Relaxed structures: La5Cu4Zn

Films of La5Cu4Zn with (110) faces were cut to different thicknesses. Each has the bulk's composition, and bare surfaces. The in-plane lattice was held at the bulk's, and all atoms relaxed.

The (110) surface of La5Cu4Zn (P4/mmm), 5.1 Å film, relaxed in r2SCAN:
20
Lattice="18.4559 0 0 0 5.1752 0 0 0 15.5432" pbc="T T F"
La 7.327 2.588 6.284
La 11.129 2.588 6.284
La 0 2.588 6.356
La 3.705 2.588 6.458
La 14.751 2.588 6.458
Zn 9.228 0 6.876
Cu 1.768 0 7.004
Cu 5.628 0 7.002
Cu 12.827 0 7.002
Cu 16.688 0 7.004
Cu 1.768 2.588 8.539
Cu 5.628 2.588 8.541
Cu 12.827 2.588 8.541
Cu 16.688 2.588 8.539
Zn 9.228 2.588 8.667
La 3.705 0 9.086
La 14.751 0 9.086
La 0 0 9.187
La 7.327 0 9.259
La 11.129 0 9.259

The (110) surface of La5Cu4Zn (P4/mmm), 5.1 Å film, relaxed in PBEsol:
20
Lattice="18.1672 0 0 0 5.0863 0 0 0 15.5432" pbc="T T F"
La 0 2.543 6.302
La 7.219 2.543 6.262
La 10.948 2.543 6.262
La 3.65 2.543 6.48
La 14.517 2.543 6.48
Zn 9.084 0 6.91
Cu 1.679 0 7.022
Cu 5.587 0 7.01
Cu 12.58 0 7.01
Cu 16.488 0 7.022
Cu 1.679 2.543 8.521
Cu 5.587 2.543 8.533
Cu 12.58 2.543 8.533
Cu 16.488 2.543 8.521
Zn 9.084 2.543 8.633
La 3.65 0 9.063
La 14.517 0 9.063
La 0 0 9.241
La 7.219 0 9.282
La 10.948 0 9.282

The (110) surface of La5Cu4Zn (P4/mmm), 7.6 Å film, relaxed in r2SCAN:
30
Lattice="18.4559 0 0 0 5.1752 0 0 0 18.0863" pbc="T T F"
La 0 2.588 6.458
La 3.654 2.588 6.474
La 7.286 2.588 6.477
La 11.17 2.588 6.477
La 14.802 2.588 6.474
Zn 9.228 0 6.586
Cu 1.816 0 6.749
Cu 5.496 0 6.738
Cu 12.96 0 6.738
Cu 16.64 0 6.749
La 0 0 9.043
La 3.656 0 9.043
La 7.279 0 9.043
La 11.177 0 9.043
La 14.8 0 9.043
Cu 1.821 2.588 9.043
Cu 5.488 2.588 9.043
Zn 9.228 2.588 9.043
Cu 12.968 2.588 9.043
Cu 16.635 2.588 9.043
Cu 1.816 0 11.338
Cu 5.496 0 11.348
Cu 12.96 0 11.348
Cu 16.64 0 11.338
Zn 9.228 0 11.5
La 0 2.588 11.629
La 3.654 2.588 11.612
La 7.286 2.588 11.61
La 11.17 2.588 11.61
La 14.802 2.588 11.612

The (110) surface of La5Cu4Zn (P4/mmm), 7.6 Å film, relaxed in PBEsol:
30
Lattice="18.1672 0 0 0 5.0863 0 0 0 18.0863" pbc="T T F"
La 0 2.543 6.468
La 3.591 2.543 6.489
La 7.162 2.543 6.499
La 11.006 2.543 6.499
La 14.576 2.543 6.489
Zn 9.084 0 6.632
Cu 1.788 0 6.778
Cu 5.401 0 6.769
Cu 12.767 0 6.769
Cu 16.379 0 6.778
La 0 0 9.043
La 3.596 0 9.043
La 7.166 0 9.043
La 11.002 0 9.043
La 14.571 0 9.043
Cu 1.777 2.543 9.043
Cu 5.394 2.543 9.043
Zn 9.084 2.543 9.043
Cu 12.773 2.543 9.043
Cu 16.39 2.543 9.043
Cu 1.788 0 11.309
Cu 5.401 0 11.317
Cu 12.767 0 11.317
Cu 16.379 0 11.309
Zn 9.084 0 11.454
La 0 2.543 11.618
La 3.591 2.543 11.597
La 7.162 2.543 11.587
La 11.006 2.543 11.587
La 14.576 2.543 11.597

The (110) surface of La5Cu4Zn (P4/mmm), 10.2 Å film, relaxed in r2SCAN:
40
Lattice="18.4559 0 0 0 5.1752 0 0 0 20.6295" pbc="T T F"
La 7.308 2.588 6.305
La 11.148 2.588 6.305
La 0 2.588 6.358
La 3.68 2.588 6.385
La 14.776 2.588 6.385
Zn 9.228 0 6.702
Cu 1.797 0 6.897
Cu 5.517 0 6.881
Cu 12.939 0 6.881
Cu 16.659 0 6.897
Cu 1.811 2.588 8.645
Cu 5.558 2.588 8.624
Cu 12.898 2.588 8.624
Cu 16.645 2.588 8.645
Zn 9.228 2.588 8.718
La 0 0 9.229
La 3.648 0 9.168
La 7.292 0 9.214
La 11.163 0 9.214
La 14.808 0 9.168
La 0 2.588 11.401
La 7.292 2.588 11.415
La 11.163 2.588 11.415
La 3.648 2.588 11.461
La 14.808 2.588 11.461
Zn 9.228 0 11.912
Cu 1.811 0 11.985
Cu 5.558 0 12.005
Cu 12.898 0 12.005
Cu 16.645 0 11.985
Cu 1.797 2.588 13.733
Cu 5.517 2.588 13.749
Cu 12.939 2.588 13.749
Cu 16.659 2.588 13.733
Zn 9.228 2.588 13.927
La 3.68 0 14.244
La 14.776 0 14.244
La 0 0 14.272
La 7.308 0 14.324
La 11.148 0 14.324

The (110) surface of La5Cu4Zn (P4/mmm), 10.2 Å film, relaxed in PBEsol:
40
Lattice="18.1672 0 0 0 5.0863 0 0 0 20.6295" pbc="T T F"
La 7.192 2.543 6.344
La 10.975 2.543 6.344
La 0 2.543 6.422
La 3.623 2.543 6.428
La 14.545 2.543 6.428
Zn 9.084 0 6.786
Cu 1.772 0 6.971
Cu 5.436 0 6.951
Cu 12.732 0 6.951
Cu 16.395 0 6.971
Cu 5.469 2.543 8.646
Cu 12.698 2.543 8.646
Cu 1.802 2.543 8.673
Zn 9.084 2.543 8.716
Cu 16.365 2.543 8.673
La 3.601 0 9.227
La 14.567 0 9.227
La 0 0 9.288
La 7.184 0 9.276
La 10.983 0 9.276
La 0 2.543 11.341
La 3.601 2.543 11.403
La 7.184 2.543 11.353
La 10.983 2.543 11.353
La 14.567 2.543 11.403
Zn 9.084 0 11.913
Cu 1.802 0 11.956
Cu 5.469 0 11.983
Cu 12.698 0 11.983
Cu 16.365 0 11.956
Cu 1.772 2.543 13.658
Cu 5.436 2.543 13.679
Cu 12.732 2.543 13.679
Cu 16.395 2.543 13.658
Zn 9.084 2.543 13.843
La 0 0 14.208
La 3.623 0 14.202
La 14.545 0 14.202
La 7.192 0 14.286
La 10.975 0 14.286
